Computed properties of Mg3Zn3S4Se2 (P4mm)

This crystal was derived from Mg3Cd3S4Se2 (P4mm; itself made from CdS by substitution) by replacing Cd by Zn.

Method
The geometry is from r2SCAN (our DFT code, 500 eV cutoff) under symmetry constraints. Single-point runs followed with G0W0@HSE06 (VASP). Values from PBEsol (our DFT code) follow a separate relaxation.

Computing times, on virtual CPUs of a shared AMD EPYC server
Method | k-points | One run
r2SCAN (our DFT code) | 8×8×2 | 74 s on 1 CPU
r2SCAN (VASP) | 8×8×2 | not given
PBEsol (our DFT code) | 8×8×2 | 43 s on 1 CPU
r2SCAN+SOC (our DFT code) | 8×8×2 | 2.3 min on 2 CPUs
HSE06 (our DFT code) | 4×4×1 | 53 s on 1 CPU
HSE12 (VASP) | 4×4×1 | not given
G0W0@HSE06 (VASP) | 4×4×1 | not given
evGW0@r2SCAN (VASP) | 4×4×1 | not given
One run is the wall time to compute the 12-atom cell from scratch, at fixed geometry with those k-points, plus any analysis of its bands, orbitals and charges, which differs between methods.

A machine-learned potential finds that this structure, once disturbed, distorts and gains at least 112 meV per atom. The G0W0@HSE06 k-mesh misses a band edge, which was reached by a step of 0.34 eV along the r2SCAN bands. The formation energy's elemental references include the S8 molecule.

Structure
The crystal is tetragonal (P4mm). Its primitive cell in fractional coordinates:
a, b, c = 3.718, 3.718, 15.539 Å; α, β, γ = 90°, 90°, 90°
Mg 0.5 0.5 0.1693
Mg 0 0 0.6574
Mg 0.5 0.5 0.8344
S 0.5 0.5 0.3394
S 0 0 0.4954
S 0.5 0.5 0.6592
S 0.5 0.5 0.0015
Se 0 0 0.1704
Se 0 0 0.8333
Zn 0 0 0.0019
Zn 0 0 0.3408
Zn 0.5 0.5 0.4971

Properties
Property | Method and value
Band gap (eV) | r2SCAN gives 0.78, G0W0@HSE06 gives 1.72, PBEsol gives 0.27
Formation energy (eV/atom) | r2SCAN gives −1.088, PBEsol gives −0.923
Volume per atom (Å³) | r2SCAN gives 17.90, PBEsol gives 17.57
Harmonic-mean electron mass (m_e) | r2SCAN gives 0.304
Harmonic-mean hole mass (m_e) | r2SCAN gives 0.57

In r2SCAN the gap is indirect; the valence edge is mainly S p and Se p; the conduction edge is mainly Zn s. The self-consistent evGW0@r2SCAN in the program VASP gives a band gap of 1.61 eV.

Stability
At 0 K, PBEsol finds it unstable, with imaginary vibration at the zone centre (down to 86i cm⁻¹).